Relaxed structures: ZrSnSe4

In a sheet of ZrSnSe4, a fraction x of the Zr atoms was replaced by Hf. Every composition used one cell of 12 atoms with 2 of these sites, and the atoms and the in-plane lattice relaxed.

A sheet of ZrSnSe4, relaxed in vdW-DF3-opt2 (Quantum ESPRESSO):
12
Lattice="0 -7.553 0 6.6929 3.7765 0 0 0 16.193" pbc="T T F"
Se 2.226 -3.776 6.501
Se 5.639 -1.888 6.494
Se 2.226 0 6.501
Se 5.639 1.888 6.494
Zr 0 -3.776 8.096
Sn 3.346 -1.888 8.096
Zr 0 0 8.096
Sn 3.346 1.888 8.096
Se 1.054 -5.665 9.698
Se 4.467 -3.776 9.692
Se 1.054 -1.888 9.698
Se 4.467 0 9.692

A sheet of ZrSnSe4, relaxed in HSE06 (VASP):
12
Lattice="0 -7.6018 0 6.6706 3.8009 0 0 0 16.193" pbc="T T F"
Se 2.267 -3.801 6.541
Se 5.615 -1.9 6.526
Se 2.267 0 6.541
Se 5.615 1.9 6.526
Zr 0 -3.801 8.096
Sn 3.335 -1.9 8.096
Zr 0 0 8.096
Sn 3.335 1.9 8.096
Se 1.056 -5.701 9.666
Se 4.404 -3.801 9.652
Se 1.056 -1.9 9.666
Se 4.404 0 9.652

A sheet of ZrSnSe4, relaxed in HSEsol (VASP):
12
Lattice="0 -7.5366 0 6.6029 3.7683 0 0 0 16.193" pbc="T T F"
Se 2.247 -3.768 6.546
Se 5.56 -1.884 6.529
Se 2.247 0 6.546
Se 5.56 1.884 6.529
Zr 0 -3.768 8.096
Sn 3.301 -1.884 8.096
Zr 0 0 8.096
Sn 3.301 1.884 8.096
Se 4.356 -3.768 9.647
Se 4.356 0 9.647
Se 1.043 -5.652 9.664
Se 1.043 -1.884 9.664

A sheet of HfZrSn2Se8, relaxed in r2SCAN (VASP):
12
Lattice="0 -7.5668 0 6.7003 3.7834 0 0 0 16.1935" pbc="T T F"
Se 2.244 -3.783 6.525
Se 5.63 -1.909 6.524
Se 2.22 0 6.536
Se 5.63 1.909 6.524
Zr 0 -3.783 8.097
Sn 3.35 -1.892 8.097
Hf 0 0 8.097
Sn 3.35 1.892 8.097
Se 1.07 -5.693 9.67
Se 4.481 -3.783 9.658
Se 1.07 -1.874 9.67
Se 4.457 0 9.669

A sheet of HfZrSn2Se8, relaxed in vdW-DF3-opt2 (Quantum ESPRESSO):
12
Lattice="0 -7.5423 0 6.6812 3.7712 0 0 0 16.1935" pbc="T T F"
Se 2.221 -3.771 6.5
Se 5.632 -1.897 6.499
Se 2.203 0 6.507
Se 5.632 1.897 6.499
Zr 0 -3.771 8.097
Sn 3.341 -1.886 8.097
Hf 0 0 8.097
Sn 3.341 1.886 8.097
Se 1.049 -5.668 9.694
Se 4.478 -3.771 9.686
Se 1.049 -1.874 9.694
Se 4.46 0 9.694

A sheet of HfSnSe4, relaxed in vdW-DF3-opt2 (Quantum ESPRESSO):
12
Lattice="0 -7.5317 0 6.6711 3.7659 0 0 0 16.1905" pbc="T T F"
Se 2.199 -3.766 6.504
Se 5.626 -1.883 6.502
Se 2.199 0 6.504
Se 5.626 1.883 6.502
Hf 0 -3.766 8.095
Sn 3.336 -1.883 8.095
Hf 0 0 8.095
Sn 3.336 1.883 8.095
Se 1.045 -5.649 9.688
Se 4.472 -3.766 9.686
Se 1.045 -1.883 9.688
Se 4.472 0 9.686

A sheet of HfSnSe4, relaxed in HSE06 (VASP):
12
Lattice="0 -7.5651 0 6.6329 3.7825 0 0 0 16.1905" pbc="T T F"
Se 2.231 -3.783 6.543
Se 5.591 -1.891 6.534
Se 2.231 0 6.543
Se 5.591 1.891 6.534
Hf 0 -3.783 8.095
Sn 3.316 -1.891 8.095
Hf 0 0 8.095
Sn 3.316 1.891 8.095
Se 4.402 -3.783 9.647
Se 4.402 0 9.647
Se 1.042 -5.674 9.657
Se 1.042 -1.891 9.657
